Trigonal Nb2Mo3 from first principles

The starting structure is that of Mo (Im-3m), with 2/5 of the Mo replaced by Nb in one ordered arrangement.

The geometry is from PBEsol (420 eV cutoff) under symmetry constraints. Values from the machine-learned potential PET-OMat-S follow a separate relaxation.

Computing times, on virtual CPUs of a shared Intel Xeon (Granite Rapids) server
Method | k-points | One run
PBEsol | 10×10×10 | 47 s on 1 CPU
r2SCAN | 10×10×10 | 96 s on 1 CPU
PET-OMat-S | n/a | under 1 s on 1 CPU
One run is the wall time to compute the 5-atom cell from scratch, at fixed geometry with those k-points, plus any analysis of its bands, orbitals and charges, which differs between methods.

The plasma energy is the unscreened one, from the bands' slopes on the Fermi surface, which was sampled on a fine grid of its own, and not on the k-mesh. It is not the plasmon's energy, which is shifted by transitions between bands. Among metals that have been measured, Drude fits to optical data mostly come within 10% of such values for simple and noble metals. They are up to about 40% lower for transition metals and their compounds, and lower still for strongly correlated ones. The mean over directions is a root mean square. The resistivity is only the part that phonons cause in a perfect, ordered crystal, by the Boltzmann equation with harmonic phonons and no thermal expansion. In tests, half of 39 compounds measured 1.2 to 2 times PBEsol's, in part from their defects. A third measured more, carbides often several times as much, and a few somewhat less. The mean over directions is the inverse of the mean conductivity, and is near a polycrystal's value.

The crystal is trigonal (R-3m). Its primitive cell in fractional coordinates:
a, b, c = 5.286, 5.286, 5.286 Å; α, β, γ = 50.33°, 50.33°, 50.33°
Nb 0.6019 0.6019 0.6019
Nb 0.3981 0.3981 0.3981
Mo 0 0 0
Mo 0.8033 0.8033 0.8033
Mo 0.1967 0.1967 0.1967

Method | Formation energy (eV/atom) | Volume per atom (Å³) | Resistivity from phonons at 300 K (mean over directions), in μΩ cm | Drude plasma energy (mean over directions), in eV
PBEsol | −0.113 | 16.12 | 5.17 | 7.45
PET-OMat-S | −0.094 | 16.70 | n/a | n/a

It has no band gap in PBEsol, and the states at the Fermi level are mainly Mo d and Nb d.

At 0 K, PBEsol finds no imaginary vibration in a supercell of 135 atoms.